Relaxed structures: BaSeS

In BaSeS, every Ba atom was replaced by Ca or Sr. Each began in the structure of BaSeS, and the atoms and the lattice relaxed within its symmetry.

SrSeS (Cc), held on the lattice of BaSeS, relaxed in LDA:
{"group": "Cc", "cell": {"a": 9.205, "b": 4.729, "c": 9.026, "beta": 117.28}, "sites": [["S", "4a", 0.1573, 0.3846, 0.0265], ["Se", "4a", 0.3429, 0.1305, 0.9759], ["Sr", "4a", 0.4998, 0.3636, 0.7477]]}
